Crystal record: Ba2CrAlO5 (Imma)

The starting structure is that of Sr2MnGaO5 (Ima2), with Mn replaced by Cr, Ga replaced by Al, and Sr replaced by Ba.

VASP relaxed the atoms and the lattice in PBE+U, with PBE PAW potentials (O, Al, Cr_pv, Ba_sv_GW), a 520 eV cutoff, Gaussian smearing of 0.05 eV, U = 3.7 eV on Cr d and 4×4×4 k-points along the computed cell's own vectors. r2SCAN was run once at that geometry, with no U, from the same starting spins. Its potential for Cr has the 3p shell in the core. The spins are collinear and spin–orbit coupling is left out, so no moment has an orbital part. An atom's moment is the part within a sphere round it, so the atoms' moments needn't add up to the cell's. In a test, such moments on V to Ni lay typically 0.2 to 0.4 μB from measured ordered moments. In a test, a search of spin orders like the one below ended with antiparallel spins for three in four known antiferromagnets, and with parallel ones for seven in eight ferromagnets.

Computing times, on virtual CPUs of a shared Intel Xeon server
Method | k-points | Work | Runs | Total CPU time
PBE+U (VASP) | 4×4×4 | 1 cell of 18 atoms, relaxed | 5 | 67 min
r2SCAN (VASP) | 4×4×4 | 1 cell of 18 atoms, fixed geometry | 1 | 35 min
A total includes any relaxation, mostly from another method's geometry, and further runs for band edges, spin states, other properties or references, whose cells and meshes can differ.

The atoms moved far, or the cell changed much in shape, as it relaxed. So its bonds may not be those of the starting structure. The PBE+U formation energy is against the pure elements, each relaxed by the same method but with no U on Cr. It includes the fitted corrections of Wang et al. (2021) that the Materials Project uses: −0.687 eV for each O and −1.999 eV for each Cr. In a test on known compounds, such values lay typically 0.05 eV per atom from measured enthalpies, and over 0.18 in one case of ten. It doesn't show whether the crystal is stable against other compounds.

Net spin moment of the 18-atom cell: PBE+U gives 0.00 μB, r2SCAN gives 0.00 μB
Formation energy: PBE+U gives −2.996 eV/atom
Volume: PBE+U gives 14.42 Å³ per atom

In PBE+U the state given has antiparallel spins that cancel, and a gap at the computed k-points. Its spins started with sizes of 4 μB on Cr. The crystal was first relaxed from a start with parallel spins, and one other pattern of signs was then tried at that geometry. That lay 52 meV per atom of Cr below the first state, so it was relaxed in its turn and is the one given. The first had parallel spins, with a net moment of 6.00 μB for this cell. An order that wasn't tried may lie lower. The relaxation kept the symmetry of the atoms and their starting spins. Any distortions of under 0.02 Å were then averaged out. The crystal started in the space group Ima2 and ended in Imma. That change may belong to this one state at 0 K, and need not be seen in a sample.

The crystal is orthorhombic (Imma). Its 18-atom cell in fractional coordinates:
a, b, c = 5.782, 5.983, 8.579 Å; α, β, γ = 69.59°, 70.31°, 90°
O 0.1329 0.1961 0.7126
O 0.8455 0.8039 0.2874
O 0.3455 0.4087 0.2874
O 0.6329 0.5913 0.7126
O 0.2312 0.242 0.016
O 0.2472 0.758 0.984
O 0.7472 0.758 0.984
O 0.7312 0.242 0.016
O 0.4892 0 0.5
O 0.9892 0 0.5
Al 0.2392 0.1725 0.5
Al 0.7392 0.8275 0.5
Cr 0.9892 0 0
Cr 0.4892 0.5 0
Ba 0.6069 0.128 0.7646
Ba 0.3715 0.872 0.2354
Ba 0.8715 0.3925 0.2354
Ba 0.1069 0.6075 0.7646

Spin moments in μB, in the same order of atoms:
PBE+U: −0.01 −0.01 0.01 0.01 0.00 0.00 0.00 0.00 0.00 0.00 0.00 0.00 2.93 −2.93 0.00 0.00 0.00 0.00
r2SCAN: −0.01 −0.01 0.01 0.01 0.00 0.00 0.00 0.00 0.00 0.00 0.00 0.00 2.85 −2.85 0.00 0.00 0.00 0.00